Computed properties of SrYIn4 (I-4m2)

SrYIn4 was derived from SrYGa4 (I-4m2) by replacing Ga by In.

The geometry is from r2SCAN (our DFT code, 500 eV cutoff) under symmetry constraints. Values from the hybrid HSE06 (our DFT code), PBEsol (our DFT code) and the machine-learned potential SevenNet-0 follow a separate relaxation.

Computing times, on virtual CPUs of a shared AMD EPYC server
Method | k-points | One run
r2SCAN (our DFT code) | 8×8×8 | 62 s on 1 CPU
PBEsol (our DFT code) | 8×8×8 | 44 s on 1 CPU
r2SCAN+SOC (our DFT code) | 8×8×8 | 78 s on 2 CPUs
OFR2 (VASP) | 8×8×8 | not given
HSE06 (our DFT code) | 7×7×7 | 68 s on 8 CPUs
SevenNet-0 | n/a | under 1 s on 1 CPU
One run is the wall time to compute the 6-atom cell from scratch, at fixed geometry with those k-points, plus any analysis of its bands, orbitals and charges, which differs between methods.

A machine-learned potential finds that this structure, once disturbed, distorts and gains at least 80 meV per atom. HSE06 tends to make a metal's bands too wide and its moments too large, so a GGA is often nearer to measurement. The density of states is a broadened average over interpolated bands, and can be 20% or more from the value at the Fermi level itself.

The crystal is tetragonal (I-4m2). Its primitive cell in extended XYZ format, in Å:
6
Lattice="0 -4.5892 0 -4.5892 0 0 2.2946 -2.2946 -8.4311" pbc="T T T"
In -2.295 -2.295 -1.412
In 0 -4.589 -7.019
In -2.295 -4.589 -5.559
In -2.295 -4.589 -2.872
Sr 0 0 0
Y 0 -2.295 -4.216

Property | r2SCAN | HSE06 | PBEsol | SevenNet-0
Formation energy (eV/atom) | −0.450 | −0.385 | −0.336 | −0.341
Volume per atom (Å³) | 29.59 | 29.72 | 28.62 | 29.93
Density of states at E_F (states/eV per atom) | 0.56 | 0.49 | 0.62 | n/a
Highest phonon at Γ (cm⁻¹) | 201 | 201 | 204 | 163

It has no band gap in r2SCAN, and the states at the Fermi level are mainly In p and Y d. It has none in HSE06 either.

At 0 K, r2SCAN finds it unstable, with imaginary vibration at the zone centre (down to 42i cm⁻¹).